Mn4FeNi5 (P4/mmm)

The starting structure is that of NiMn (P4/mmm), with 1/5 of the Mn replaced by Fe in one ordered arrangement.

Method
The geometry is from PBE (VASP, 500 eV cutoff) under symmetry constraints. Single-point runs followed with r2SCAN (GPAW). Values from the machine-learned potential PET-OMat-S follow a separate relaxation.

Computing times, on virtual CPUs of a shared server
Method | k-points | One run
PBE (VASP) | 11×11×2 | not given
r2SCAN (GPAW) | 11×11×2 | 15 min on 8 CPUs
PET-OMat-S | n/a | under 1 s on 1 CPU
One run is the wall time to compute the 10-atom cell from scratch, at fixed geometry with those k-points, plus any analysis of its bands, orbitals and charges, which differs between methods.

The formation energy's elemental references include antiferromagnetic fcc Mn. The spins were started parallel, and another order may lie lower.

Structure
The crystal is tetragonal (P4/mmm). Its primitive cell in JSON:
{"lattice_angstrom": [[2.797, 0.0, 0.0], [0.0, 2.797, 0.0], [0.0, 0.0, 15.6861]], "species": ["Mn", "Mn", "Mn", "Mn", "Fe", "Ni", "Ni", "Ni", "Ni", "Ni"], "fractional": [[0.0, 0.0, 0.6985], [0.0, 0.0, 0.8994], [0.0, 0.0, 0.1006], [0.0, 0.0, 0.3015], [0.0, 0.0, 0.5], [0.5, 0.5, 0.7987], [0.5, 0.5, 0.0], [0.5, 0.5, 0.2013], [0.5, 0.5, 0.402], [0.5, 0.5, 0.598]]}

Properties
Formation energy (eV/atom): PBE gives −0.024, PET-OMat-S gives −0.037
Spin moment per atom (μB): PBE gives 2.12, r2SCAN gives 2.22
Volume per atom (Å³): PBE gives 12.27, PET-OMat-S gives 12.09
Bulk modulus (GPa): PET-OMat-S gives 150

It has no band gap in PBE, and the states at the Fermi level are mainly Ni d, Mn d and Fe d. The force field MEAM has no result, as it relaxes the crystal to another structure.

Stability
At 0 K, PET-OMat-S finds it unstable, with imaginary vibration in a supercell of 40 atoms (down to 31i cm⁻¹).